Relaxed structures: MoFeGa

A uniaxial stress strained MoFeGa along [001]. Positive strain is tensile. The atoms and the rest of the lattice relaxed, so that the only stress is the imposed one.

MoFeGa (I4mm), +1.2% uniaxial strain along [001], relaxed in PBEsol (GPAW) (doubtful):
{"group": "I4mm", "cell": {"a": 2.822, "c": 9.785}, "sites": [["Fe", "2a", 0, 0, 0.3365], ["Ga", "2a", 0, 0, 0.9866], ["Mo", "2a", 0, 0, 0.6769]]}

MoFeGa (I4mm), +2.4% uniaxial strain along [001], relaxed in PBEsol (GPAW) (doubtful):
{"group": "I4mm", "cell": {"a": 2.808, "c": 9.901}, "sites": [["Fe", "2a", 0, 0, 0.3364], ["Ga", "2a", 0, 0, 0.9865], ["Mo", "2a", 0, 0, 0.6771]]}

MoFeGa (I4mm), +3.6% uniaxial strain along [001], relaxed in PBEsol (GPAW) (doubtful):
{"group": "I4mm", "cell": {"a": 2.796, "c": 10.017}, "sites": [["Fe", "2a", 0, 0, 0.3361], ["Ga", "2a", 0, 0, 0.9865], ["Mo", "2a", 0, 0, 0.6774]]}

MoFeGa (I4mm), +3.6% uniaxial strain along [001], other dimensions held, relaxed in PBEsol (GPAW) (doubtful):
{"group": "I4mm", "cell": {"a": 2.836, "c": 10.017}, "sites": [["Fe", "2a", 0, 0, 0.3354], ["Ga", "2a", 0, 0, 0.9867], ["Mo", "2a", 0, 0, 0.6779]]}
